Relaxed structures: Ba2TiSnO6

In Ba2TiSnO6, every Sn atom was replaced by Nb or Pb. Each began in the structure of Ba2TiSnO6, and the atoms and the lattice relaxed within its symmetry.

Ba2TiSnO6 (P4/mmm), unstable to distortion according to a learned potential, relaxed in LDA (VASP):
{"group": "P4/mmm", "cell": {"a": 4.027, "c": 8.018}, "sites": [["Ba", "2h", 0.5, 0.5, 0.2419], ["O", "2e", 0, 0.5, 0.5], ["O", "2f", 0, 0.5, 0], ["O", "2g", 0, 0, 0.2403], ["Sn", "1b", 0, 0, 0.5], ["Ti", "1a", 0, 0, 0]]}

Ba2TiNbO6 (P4/mmm), relaxed in LDA (VASP):
{"group": "P4/mmm", "cell": {"a": 4.014, "c": 8.005}, "sites": [["Ba", "2h", 0.5, 0.5, 0.2386], ["Nb", "1b", 0, 0, 0.5], ["O", "2e", 0, 0.5, 0.5], ["O", "2f", 0, 0.5, 0], ["O", "2g", 0, 0, 0.2469], ["Ti", "1a", 0, 0, 0]]}

Ba2TiPbO6 (P4/mmm), unstable to distortion according to a learned potential, relaxed in LDA (VASP):
{"group": "P4/mmm", "cell": {"a": 4.126, "c": 8.159}, "sites": [["Ba", "2h", 0.5, 0.5, 0.2359], ["O", "2e", 0, 0.5, 0.5], ["O", "2f", 0, 0.5, 0], ["O", "2g", 0, 0, 0.2315], ["Pb", "1b", 0, 0, 0.5], ["Ti", "1a", 0, 0, 0]]}
